Computed properties of CaScLi2Ga2 (P-3m1)

CaScLi2Ga2 was derived from CaScCu2Ga2 (P-3m1) by replacing Cu by Li.

Structure relaxed by r2SCAN in a DFT program. Relaxed separately: the hybrid HSE06, PBEsol and the machine-learned potential MACE-MPA-0.

Computing times, on virtual CPUs of a shared AMD EPYC server
Method | k-points | One run
r2SCAN | 10×10×6 | 34 s on 1 CPU
PBEsol | 10×10×6 | 20 s on 1 CPU
r2SCAN (second run) | 10×10×6 | 24 s on 1 CPU
HSE06 | 8×8×5 | 29 s on 4 CPUs
HISS | 8×8×5 | 29 s on 4 CPUs
MACE-MPA-0 | n/a | under 1 s on 1 CPU
One run is the wall time to compute the 6-atom cell from scratch, at fixed geometry with those k-points, plus any analysis of its bands, orbitals and charges, which differs between methods.

HSE06 tends to make a metal's bands too wide and its moments too large, so a GGA is often nearer to measurement. The density of states is a broadened average over interpolated bands, and can be 20% or more from the value at the Fermi level itself.

Property | r2SCAN | HSE06 | PBEsol | MACE-MPA-0
Formation energy (eV/atom) | −0.377 | −0.359 | −0.343 | −0.339
Volume per atom (Å³) | 20.71 | 20.92 | 20.13 | 21.02
Bulk modulus (GPa) | n/a | 41 | 42 | 36
Density of states at E_F (states/eV per atom) | 0.55 | 0.45 | 0.62 | n/a
Shear modulus (GPa) | n/a | 29 | 27 | 21
Debye temperature from elasticity (K) | n/a | 365 | 349 | 312
Highest phonon at Γ (cm⁻¹) | 408 | 400 | 407 | 344

It has no band gap in r2SCAN, and the states at the Fermi level are mainly Ga p and Sc d. It has none in HSE06 or HISS either.

At 0 K, r2SCAN finds no imaginary vibration at the zone centre.

The crystal is trigonal (P-3m1). Its primitive cell in POSCAR format:
CaScLi2Ga2
1.0
4.5314 0 0
-2.2657 3.9243 0
0 0 6.9887
Ca Sc Li Ga
1 1 2 2
Direct
0 0 0
0 0 0.5
0.3333 0.6667 0.2938
0.6667 0.3333 0.7062
0.3333 0.6667 0.691
0.6667 0.3333 0.309